Orthorhombic Ca2AlNO2 from first principles

This crystal was derived from Zn2AlNO2 (Cmc21) by replacing Zn by Ca.

How was it computed?
The geometry is from r2SCAN (our DFT code, 500 eV cutoff) under symmetry constraints. Values from the hybrid HSE06 (VASP) and PBEsol (our DFT code) follow a separate relaxation.

Computing times, on virtual CPUs of a shared AMD EPYC server
Method | k-points | One run
r2SCAN (our DFT code) | 5×5×5 | 52 s on 1 CPU
PBEsol (our DFT code) | 5×5×5 | 31 s on 1 CPU
r2SCAN+D3(BJ) (our DFT code) | 5×5×5 | 22 s on 1 CPU
MS1 (VASP) | 5×5×5 | not given
PBE0 (VASP) | 3×3×3 | not given
HSE06 (VASP) | 3×3×3 | not given
One run is the wall time to compute the 12-atom cell from scratch, at fixed geometry with those k-points, plus any analysis of its bands, orbitals and charges, which differs between methods. Semilocal runs correct the energies, forces and stresses of PBE0 (VASP) and HSE06 (VASP) for a coarse k-mesh, and a single run's time leaves them out.

The HSE06 k-mesh is coarse, which can put its gap about 0.05 eV off.

Where are the atoms?
The crystal is orthorhombic (Cmc21). Its primitive cell in fractional coordinates:
a, b, c = 6.038, 6.038, 5.489 Å; α, β, γ = 90°, 90°, 61.2°
N 0.6062 0.3938 0.1715
N 0.3938 0.6062 0.6715
O 0.9631 0.3184 0.5817
O 0.0369 0.6816 0.0817
O 0.6816 0.0369 0.5817
O 0.3184 0.9631 0.0817
Al 0.6535 0.3465 0.5018
Al 0.3465 0.6535 0.0018
Ca 0.9752 0.3436 0.0028
Ca 0.0248 0.6564 0.5028
Ca 0.6564 0.0248 0.0028
Ca 0.3436 0.9752 0.5028

Ca has 1 N at 2.29 and 3 O at 2.27 to 2.32 Å; Al has 2 N at 1.84 to 1.85 and 2 O at 1.85 Å.

What does the calculation predict?
Property | r2SCAN | HSE06 | PBEsol
Band gap (eV) | 2.83 | 3.55 | 2.37
Formation energy (eV/atom) | −2.494 | −2.359 | −2.333
Volume per atom (Å³) | 14.61 | 14.68 | 14.49
Mean static permittivity | 8.5 | n/a | 8.8
Bulk modulus (GPa) | n/a | n/a | 109
Harmonic-mean electron mass (m_e) | 0.376 | 0.368 | 0.361

In r2SCAN the gap is indirect; the valence edge is mainly N p.

What is known of its stability?
At 0 K, r2SCAN finds no imaginary vibration at the zone centre.